Relaxed structures: Cr

The outermost plane of Cr on both faces of a (111) film of Cr was replaced by Mn, Fe or Co. The film has 14 atoms in its cell. They relaxed, at the in-plane lattice that an earlier step gave it.

A (111) film of Cr, about 11 Å thick, relaxed in PBEsol (Quantum ESPRESSO):
14
Lattice="3.9805 0 0 -1.9903 3.4473 0 0 0 23.5713" pbc="T T F"
Cr 0 2.298 6.732
Cr 1.99 1.149 7.401
Cr 0 0 8.028
Cr 0 2.298 8.93
Cr 1.99 1.149 9.719
Cr 0 0 10.571
Cr 0 2.298 11.362
Cr 1.99 1.149 12.21
Cr 0 0 13.001
Cr 0 2.298 13.853
Cr 1.99 1.149 14.641
Cr 0 0 15.543
Cr 0 2.298 16.17
Cr 1.99 1.149 16.839

A (111) film of Cr, about 11 Å thick, with Mn for the outermost Cr, relaxed in PBEsol (Quantum ESPRESSO):
14
Lattice="3.9805 0 0 -1.9903 3.4473 0 0 0 23.1076" pbc="T T F"
Mn 0 2.298 6.534
Cr 1.99 1.149 7.145
Cr 0 0 7.824
Cr 0 2.298 8.694
Cr 1.99 1.149 9.498
Cr 0 0 10.326
Cr 0 2.298 11.144
Cr 1.99 1.149 11.964
Cr 0 0 12.782
Cr 0 2.298 13.609
Cr 1.99 1.149 14.414
Cr 0 0 15.284
Cr 0 2.298 15.962
Mn 1.99 1.149 16.574

A (111) film of Cr, about 11 Å thick, with Fe for the outermost Cr, spin-polarized, relaxed in PBEsol (Quantum ESPRESSO) (doubtful):
14
Lattice="3.9805 0 0 -1.9903 3.4473 0 0 0 23.1076" pbc="T T F"
Fe 0 2.298 6.43
Cr 1.99 1.149 7.154
Cr 0 0 7.836
Cr 0 2.298 8.701
Cr 1.99 1.149 9.483
Cr 0 0 10.328
Cr 0 2.298 11.145
Cr 1.99 1.149 11.963
Cr 0 0 12.78
Cr 0 2.298 13.625
Cr 1.99 1.149 14.406
Cr 0 0 15.271
Cr 0 2.298 15.953
Fe 1.99 1.149 16.678

A (111) film of Cr, about 11 Å thick, with Co for the outermost Cr, spin-polarized, relaxed in PBEsol (Quantum ESPRESSO):
14
Lattice="3.9805 0 0 -1.9903 3.4473 0 0 0 23.1076" pbc="T T F"
Co 0 2.298 6.467
Cr 1.99 1.149 7.153
Cr 0 0 7.866
Cr 0 2.298 8.707
Cr 1.99 1.149 9.489
Cr 0 0 10.326
Cr 0 2.298 11.156
Cr 1.99 1.149 11.951
Cr 0 0 12.782
Cr 0 2.298 13.619
Cr 1.99 1.149 14.401
Cr 0 0 15.241
Cr 0 2.298 15.954
Co 1.99 1.149 16.641
